Computed properties of Mn3Ag2Cu5 (P4/mmm)

This crystal was modelled from Mn3Ag2Zn5 (P4/mmm; itself made from MnZn by substitution) by replacing Zn by Cu.

How was it computed?
GPAW relaxed the cell in PBEsol, with GPAW's PBE PAW data sets, plane waves to 550 eV, Gaussian smearing of 0.1 eV. That geometry also served for rSCAN (VASP). A copy was also relaxed with the machine-learned potential MACE-MPA-0.

Computing times, on virtual CPUs of a shared Intel Xeon server
Method | k-points | One run
PBEsol (GPAW) | 11×11×2 | 3 min on 8 CPUs
rSCAN (VASP) | 11×11×2 | not given
MACE-MPA-0 | n/a | under 1 s on 1 CPU
One run is the wall time to compute the 10-atom cell from scratch, at fixed geometry with those k-points, plus any analysis of its bands, orbitals and charges, which differs between methods.

The formation energy's elemental references include antiferromagnetic fcc Mn. The density of states is a broadened average over interpolated bands, and can be 20% or more from the value at the Fermi level itself. The spins were started parallel, and another order may lie lower.

Where are the atoms?
data_Mn3Ag2Cu5
_symmetry_space_group_name_H-M 'P4/mmm'
_symmetry_Int_Tables_number 123
_cell_length_a 2.82
_cell_length_b 2.82
_cell_length_c 16.608
_cell_angle_alpha 90
_cell_angle_beta 90
_cell_angle_gamma 90
loop_
_atom_site_label
_atom_site_fract_x
_atom_site_fract_y
_atom_site_fract_z
Mn1 0 0 0
Mn2 0 0 0.1897
Cu1 0.5 0.5 0.0941
Cu2 0.5 0.5 0.2838
Cu3 0.5 0.5 0.5
Ag1 0 0 0.3923

What does the calculation predict?
Property | PBEsol | MACE-MPA-0 | rSCAN
Formation energy (eV/atom) | 0.216 | 0.139 | n/a
Spin moment per atom (μB) | 1.09 | n/a | 1.17
Volume per atom (Å³) | 13.21 | 14.02 | n/a
Bulk modulus (GPa) | n/a | 104 | n/a
Density of states at E_F (states/eV per atom) | 0.60 | n/a | 0.41

It has no band gap in PBEsol, and the states at the Fermi level are mainly Mn d and Cu d.

What is known of its stability?
At 0 K, MACE-MPA-0 finds no imaginary vibration in a supercell of 40 atoms. In PBEsol it is unstable against its elements.